Relaxed structures: HfPtSi

One point defect at a time was put into HfPtSi: Si vacancy; Pt-on-Si antisite; H interstitial. The perfect cell has 24 atoms. Its lattice was held, and the atoms relaxed.

A neutral Si vacancy in HfPtSi (Pnma), 24-atom cell, relaxed in PBEsol (VASP):
23
Lattice="-6.5247 3.8648 0 6.5247 3.8648 0 0 3.8648 -7.4933" pbc="T T T"
Pt -2.269 8.696 -7.016
Pt 4.301 8.696 -7.003
Si 1.774 8.696 -6.609
Hf -0.103 6.763 -6.124
Hf -0.103 10.629 -6.124
Hf 3.047 6.626 -5.136
Hf -3.478 6.9 -5.136
Si -1.609 4.831 -4.674
Si -1.538 8.696 -4.664
Pt 0.898 4.831 -4.291
Pt 0.945 8.696 -4.225
Pt -0.981 2.896 -3.247
Pt -0.981 6.766 -3.247
Si 1.535 2.921 -2.853
Si 1.535 6.741 -2.853
Hf -3.099 4.831 -2.41
Hf 3.404 4.831 -2.387
Hf 0.259 0.966 -1.306
Hf 0.172 4.831 -1.327
Si -1.709 2.893 -0.897
Si -1.709 6.769 -0.897
Pt 2.266 2.806 -0.46
Pt -4.259 2.991 -0.46

A neutral Pt-on-Si antisite in HfPtSi (Pnma), 24-atom cell, relaxed in PBEsol (VASP):
24
Lattice="-6.5247 3.8648 0 6.5247 3.8648 0 0 3.8648 -7.4933" pbc="T T T"
Pt -2.198 8.696 -7.045
Pt 4.251 8.696 -6.958
Pt 1.678 4.831 -6.556
Si 1.741 8.696 -6.58
Hf -0.153 6.764 -6.135
Hf -0.153 10.628 -6.135
Hf 3.06 6.718 -5.104
Hf -3.465 6.809 -5.104
Si -1.558 8.696 -4.688
Si -1.577 4.831 -4.633
Pt 0.944 8.696 -4.249
Pt 0.872 4.831 -4.068
Pt -0.989 2.869 -3.244
Pt -0.989 6.793 -3.244
Si 1.543 2.886 -2.859
Si 1.543 6.776 -2.859
Hf 3.444 4.831 -2.454
Hf -3.105 4.831 -2.417
Hf 0.223 0.966 -1.288
Hf 0.171 4.831 -1.315
Si -1.703 2.87 -0.909
Si -1.703 6.792 -0.909
Pt -4.202 2.8 -0.584
Pt 2.323 2.997 -0.584

A neutral H interstitial in HfPtSi (Pnma), 24-atom cell, relaxed in PBEsol (VASP):
25
Lattice="-6.5247 3.8648 0 6.5247 3.8648 0 0 3.8648 -7.4933" pbc="T T T"
Pt -2.327 8.696 -7.006
Pt 4.203 8.696 -6.993
Si 1.68 4.831 -6.588
Si 1.686 8.696 -6.578
Hf -0.183 6.777 -6.183
Hf -0.183 10.615 -6.183
Hf -3.461 6.776 -5.073
Hf 3.064 6.751 -5.073
Si -1.463 4.831 -4.704
Si -1.589 8.696 -4.67
H -3.213 4.831 -4.332
Pt 0.961 4.831 -4.238
Pt 0.874 8.696 -4.233
Pt -0.991 2.92 -3.286
Pt -0.991 6.742 -3.286
Si 1.541 2.898 -2.815
Si 1.541 6.764 -2.815
Hf -3.115 4.831 -2.386
Hf 3.419 4.831 -2.415
Hf 0.151 0.966 -1.335
Hf 0.155 4.831 -1.332
Si -1.712 2.895 -0.928
Si -1.712 6.767 -0.928
Pt -4.213 2.893 -0.48
Pt 2.311 2.904 -0.48
